Relaxed structures: NbW3SSe7

A uniaxial stress strained NbW3SSe7 along [1-100]. Positive strain is tensile. The atoms and the rest of the lattice relaxed, so that the only stress is the imposed one.

NbW3SSe7 (P3m1), -1% uniaxial strain along [1-100], relaxed in PBE+D3(BJ) (VASP):
{"group": "Cm", "cell": {"a": 5.653, "b": 3.304, "c": 25.292, "beta": 90.0}, "sites": [["Nb", "2a", 0.4998, 0.5, 0.3757], ["S", "2a", 0.1655, 0.5, 0.8107], ["Se", "2a", 0.0011, 0, 0.561], ["Se", "2a", 0.0011, 0, 0.6941], ["Se", "2a", 0.0012, 0, 0.1904], ["Se", "2a", 0.0012, 0, 0.0571], ["Se", "2a", 0.1654, 0.5, 0.3072], ["Se", "2a", 0.1654, 0.5, 0.4442], ["Se", "2a", 0.1656, 0.5, 0.9377], ["W", "2a", 0.1669, 0.5, 0.6275], ["W", "2a", 0.167, 0.5, 0.1237], ["W", "2a", 0.4997, 0.5, 0.8706]]}

NbW3SSe7 (P3m1), +1% uniaxial strain along [1-100], relaxed in PBE+D3(BJ) (VASP):
{"group": "Cm", "cell": {"a": 5.767, "b": 3.289, "c": 25.233, "beta": 90.0}, "sites": [["Nb", "2a", 0.4999, 0.5, 0.3757], ["S", "2a", 0.3322, 0, 0.811], ["Se", "2a", 0.001, 0, 0.5612], ["Se", "2a", 0.001, 0, 0.694], ["Se", "2a", 0.0011, 0, 0.1901], ["Se", "2a", 0.0011, 0, 0.0573], ["Se", "2a", 0.3322, 0, 0.3074], ["Se", "2a", 0.3322, 0, 0.444], ["Se", "2a", 0.3323, 0, 0.9375], ["W", "2a", 0.3335, 0, 0.6276], ["W", "2a", 0.3336, 0, 0.1236], ["W", "2a", 0.4997, 0.5, 0.8706]]}

NbW3SSe7 (P3m1), +2% uniaxial strain along [1-100], relaxed in PBE+D3(BJ) (VASP):
{"group": "Cm", "cell": {"a": 5.824, "b": 3.283, "c": 25.19, "beta": 90.0}, "sites": [["Nb", "2a", 0.4999, 0.5, 0.6243], ["S", "2a", 0.3312, 0, 0.1889], ["Se", "2a", 0.002, 0, 0.4387], ["Se", "2a", 0.002, 0, 0.3061], ["Se", "2a", 0.0021, 0, 0.81], ["Se", "2a", 0.0022, 0, 0.9426], ["Se", "2a", 0.3312, 0, 0.5561], ["Se", "2a", 0.3312, 0, 0.6925], ["Se", "2a", 0.3313, 0, 0.0625], ["W", "2a", 0.3337, 0, 0.3724], ["W", "2a", 0.3339, 0, 0.8763], ["W", "2a", 0.4993, 0.5, 0.1293]]}

NbW3SSe7 (P3m1), +2% uniaxial strain along [1-100], other dimensions held, relaxed in PBE+D3(BJ) (VASP):
{"group": "Cm", "cell": {"a": 5.824, "b": 3.297, "c": 25.266, "beta": 90.0}, "sites": [["Nb", "2a", 0.4999, 0.5, 0.6243], ["S", "2a", 0.3316, 0, 0.1887], ["Se", "2a", 0.0015, 0, 0.4385], ["Se", "2a", 0.0016, 0, 0.3065], ["Se", "2a", 0.0017, 0, 0.8102], ["Se", "2a", 0.0018, 0, 0.9423], ["Se", "2a", 0.3316, 0, 0.5564], ["Se", "2a", 0.3317, 0, 0.6923], ["Se", "2a", 0.3317, 0, 0.0628], ["W", "2a", 0.3335, 0, 0.3725], ["W", "2a", 0.3338, 0, 0.8763], ["W", "2a", 0.4995, 0.5, 0.1293]]}
